Relaxed structures: Sc6CoO12

In Sc6CoO12, every Sc atom was replaced by Y, La or Lu. Each began in the structure of Sc6CoO12, and the atoms and the lattice relaxed within its symmetry.

Sc6CoO12 (R-3), spin-polarized, relaxed in r2SCAN:
{"group": "R-3", "cell": {"a": 9.079, "c": 8.702}, "sites": [["Co", "3a", 0, 0, 0], ["O", "18f", 0.0292, 0.8081, 0.3985], ["O", "18f", 0.0381, 0.8505, 0.8861], ["Sc", "18f", 0.0418, 0.7856, 0.6429]]}

Sc6CoO12 (R-3), spin-polarized, relaxed in PBEsol:
{"group": "R-3", "cell": {"a": 9.036, "c": 8.647}, "sites": [["Co", "3a", 0, 0, 0], ["O", "18f", 0.0305, 0.8096, 0.3987], ["O", "18f", 0.0399, 0.85, 0.8863], ["Sc", "18f", 0.0433, 0.7853, 0.6436]]}

Sc6CoO12 (R-3), spin-polarized, relaxed in HSE06:
{"group": "R-3", "cell": {"a": 9.112, "c": 8.686}, "sites": [["Co", "3a", 0, 0, 0], ["O", "18f", 0.0276, 0.8063, 0.3985], ["O", "18f", 0.0315, 0.8478, 0.886], ["Sc", "18f", 0.0375, 0.7861, 0.6423]]}

Y6CoO12 (R-3), spin-polarized, relaxed in PBEsol:
{"group": "R-3", "cell": {"a": 9.58, "c": 9.214}, "sites": [["Co", "3a", 0, 0, 0], ["O", "18f", 0.0369, 0.8109, 0.4035], ["O", "18f", 0.0454, 0.8605, 0.8921], ["Y", "18f", 0.0496, 0.789, 0.648]]}

Y6CoO12 (R-3), spin-polarized, relaxed in HSE06:
{"group": "R-3", "cell": {"a": 9.615, "c": 9.251}, "sites": [["Co", "3a", 0, 0, 0], ["O", "18f", 0.0389, 0.8127, 0.4041], ["O", "18f", 0.0462, 0.8594, 0.8939], ["Y", "18f", 0.0524, 0.7905, 0.651]]}

La6CoO12 (R-3), spin-polarized, relaxed in PBEsol:
{"group": "R-3", "cell": {"a": 10.131, "c": 9.764}, "sites": [["Co", "3a", 0, 0, 0], ["La", "18f", 0.052, 0.7934, 0.6514], ["O", "18f", 0.0409, 0.8114, 0.4069], ["O", "18f", 0.0423, 0.868, 0.8961]]}

La6CoO12 (R-3), spin-polarized, relaxed in HSE06:
{"group": "R-3", "cell": {"a": 10.2, "c": 9.86}, "sites": [["Co", "3a", 0, 0, 0], ["La", "18f", 0.0502, 0.793, 0.6492], ["O", "18f", 0.0391, 0.8093, 0.4068], ["O", "18f", 0.0419, 0.8702, 0.8971]]}

Lu6CoO12 (R-3), spin-polarized, relaxed in PBEsol:
{"group": "R-3", "cell": {"a": 9.404, "c": 8.986}, "sites": [["Co", "3a", 0, 0, 0], ["Lu", "18f", 0.0504, 0.7882, 0.6492], ["O", "18f", 0.0366, 0.8126, 0.4018], ["O", "18f", 0.0451, 0.8558, 0.891]]}

Lu6CoO12 (R-3), spin-polarized, relaxed in HSE06:
{"group": "R-3", "cell": {"a": 9.475, "c": 9.085}, "sites": [["Co", "3a", 0, 0, 0], ["Lu", "18f", 0.0521, 0.7897, 0.65], ["O", "18f", 0.0378, 0.812, 0.4026], ["O", "18f", 0.0459, 0.8571, 0.8926]]}

Y6CoO12 (R-3), held on the lattice of Sc6CoO12, spin-polarized, relaxed in r2SCAN:
{"group": "R-3", "cell": {"a": 9.079, "c": 8.705}, "sites": [["Co", "3a", 0, 0, 0], ["O", "18f", 0.0406, 0.8185, 0.401], ["O", "18f", 0.0527, 0.8668, 0.8871], ["Y", "18f", 0.0536, 0.7869, 0.648]]}

Y6CoO12 (R-3), held on the lattice of Sc6CoO12, spin-polarized, relaxed in PBEsol:
{"group": "R-3", "cell": {"a": 9.036, "c": 8.647}, "sites": [["Co", "3a", 0, 0, 0], ["O", "18f", 0.0407, 0.8192, 0.4005], ["O", "18f", 0.0534, 0.8667, 0.8865], ["Y", "18f", 0.0536, 0.7861, 0.6473]]}

Y6CoO12 (R-3), held on the lattice of Sc6CoO12, spin-polarized, relaxed in HSE06:
{"group": "R-3", "cell": {"a": 9.111, "c": 8.686}, "sites": [["Co", "3a", 0, 0, 0], ["O", "18f", 0.0417, 0.8185, 0.4018], ["O", "18f", 0.0511, 0.8652, 0.8886], ["Y", "18f", 0.0545, 0.7884, 0.6497]]}
